Relaxed structures: Ni8Ge

In Ni8Ge, one Ni atom in 24 (next to 1 Ge and 11 Ni) was replaced by Fe or Cu. All runs used one cell of 27 atoms, in which the atoms and the lattice relaxed.

Fe substituting for Ni (next to 1 Ge and 11 Ni) in Ni8Ge (I4/mmm), 1 in 24, spin-polarized, relaxed in r2SCAN:
{"group": "Imm2", "cell": {"a": 7.422, "b": 10.566, "c": 7.433}, "sites": [["Fe", "2a", 0, 0, 0.6574], ["Ge", "2a", 0, 0, 0.0072], ["Ge", "4d", 0, 0.3329, 0], ["Ni", "2a", 0, 0, 0.3347], ["Ni", "4c", 0.1643, 0.5, 0.5012], ["Ni", "4c", 0.1671, 0.5, 0.8328], ["Ni", "4c", 0.1675, 0.5, 0.1668], ["Ni", "4d", 0, 0.3328, 0.6658], ["Ni", "4d", 0, 0.3344, 0.3356], ["Ni", "8e", 0.1649, 0.1675, 0.4993], ["Ni", "8e", 0.1665, 0.164, 0.8322], ["Ni", "8e", 0.1679, 0.1679, 0.1675]]}

Fe substituting for Ni (next to 1 Ge and 11 Ni) in Ni8Ge (I4/mmm), 1 in 24, spin-polarized, relaxed in PBEsol:
{"group": "Imm2", "cell": {"a": 7.387, "b": 10.524, "c": 7.397}, "sites": [["Fe", "2a", 0, 0, 0.3423], ["Ge", "2a", 0, 0, 0.9944], ["Ge", "4d", 0, 0.3329, 0.0003], ["Ni", "2a", 0, 0, 0.6644], ["Ni", "4c", 0.1645, 0.5, 0.4986], ["Ni", "4c", 0.1674, 0.5, 0.1672], ["Ni", "4c", 0.1681, 0.5, 0.8326], ["Ni", "4d", 0, 0.3328, 0.334], ["Ni", "4d", 0, 0.3342, 0.6646], ["Ni", "8e", 0.1648, 0.1672, 0.5005], ["Ni", "8e", 0.1668, 0.1639, 0.1684], ["Ni", "8e", 0.1681, 0.1676, 0.8322]]}

Cu substituting for Ni (next to 1 Ge and 11 Ni) in Ni8Ge (I4/mmm), 1 in 24, spin-polarized, relaxed in r2SCAN:
{"group": "Imm2", "cell": {"a": 7.412, "b": 10.579, "c": 7.421}, "sites": [["Cu", "2a", 0, 0, 0.6625], ["Ge", "2a", 0, 0, 0.0039], ["Ge", "4d", 0, 0.3331, 0.9999], ["Ni", "2a", 0, 0, 0.3338], ["Ni", "4c", 0.1648, 0.5, 0.4998], ["Ni", "4c", 0.1657, 0.5, 0.1667], ["Ni", "4c", 0.1675, 0.5, 0.8331], ["Ni", "4d", 0, 0.3327, 0.665], ["Ni", "4d", 0, 0.3337, 0.3351], ["Ni", "8e", 0.1657, 0.1679, 0.4989], ["Ni", "8e", 0.1671, 0.167, 0.1679], ["Ni", "8e", 0.1673, 0.1664, 0.8334]]}

Cu substituting for Ni (next to 1 Ge and 11 Ni) in Ni8Ge (I4/mmm), 1 in 24, spin-polarized, relaxed in PBEsol:
{"group": "Imm2", "cell": {"a": 7.383, "b": 10.53, "c": 7.389}, "sites": [["Cu", "2a", 0, 0, 0.6624], ["Ge", "2a", 0, 0, 0.0041], ["Ge", "4d", 0, 0.3331, 0.9998], ["Ni", "2a", 0, 0, 0.3337], ["Ni", "4c", 0.1649, 0.5, 0.5001], ["Ni", "4c", 0.1664, 0.5, 0.1671], ["Ni", "4c", 0.1678, 0.5, 0.8324], ["Ni", "4d", 0, 0.3327, 0.6652], ["Ni", "4d", 0, 0.3337, 0.3351], ["Ni", "8e", 0.1657, 0.1676, 0.499], ["Ni", "8e", 0.1675, 0.1661, 0.833], ["Ni", "8e", 0.1678, 0.1672, 0.1681]]}
